Orthorhombic Ga3In2P4Sb from first principles

This crystal was modelled from Ga3Al2As4Sb (Imm2; itself made from GaAs by substitution) by replacing Al by In, then replacing As by P.

r2SCAN: meta-GGA DFT (our DFT code), gave the structure
HSE06: hybrid DFT (our DFT code), relaxed for itself
PBEsol: plane-wave DFT (our DFT code), relaxed for itself

Computing times, on virtual CPUs of a shared AMD EPYC server
Method | k-points | One run
r2SCAN (our DFT code) | 7×7×7 | 2.4 min on 1 CPU
PBEsol (our DFT code) | 7×7×7 | 1.8 min on 1 CPU
MS2 (VASP) | 7×7×7 | not given
mBEEF (VASP) | 7×7×7 | not given
HSE06 (our DFT code) | 7×7×7 | 3.1 min on 16 CPUs
HSE12s (our DFT code) | 7×7×7 | 3.2 min on 16 CPUs
One run is the wall time to compute the 10-atom cell from scratch, at fixed geometry with those k-points, plus any analysis of its bands, orbitals and charges, which differs between methods.

Spin-orbit coupling is left out of the properties listed below, though the crystal holds Sb. The formation energy's elemental references include orthorhombic P.

Method | Band gap (eV) | Formation energy (eV/atom) | Volume per atom (Å³) | Bulk modulus (GPa)
r2SCAN | 0.42 | −0.354 | 23.97 | n/a
HSE06 | 0.77 | −0.340 | 24.02 | n/a
PBEsol | 0.05 | −0.226 | 23.71 | 69

In r2SCAN the gap is indirect; the valence edge is mainly Sb p and In p; the conduction edge is mainly Ga s and P s. The tight-binding model GFN1-xTB has no result, as it failed a test of convergence.

At 0 K, r2SCAN finds no imaginary vibration at the zone centre.

The crystal is orthorhombic (Imm2). Its primitive cell in JSON:
{"lattice_angstrom": [[0.0, 4.0767, 0.0], [4.0543, 0.0, 0.0], [-2.0271, 2.0384, -14.5036]], "species": ["In", "In", "Ga", "Ga", "Ga", "P", "P", "P", "P", "Sb"], "fractional": [[0.7956, 0.2044, 0.4087], [0.1909, 0.8091, 0.6181], [0.0044, 0.9956, 0.9911], [0.4145, 0.5855, 0.1709], [0.5939, 0.4061, 0.8122], [0.2436, 0.2564, 0.5129], [0.6384, 0.8616, 0.7231], [0.0493, 0.4507, 0.9015], [0.4597, 0.0403, 0.0806], [0.8596, 0.6404, 0.2809]]}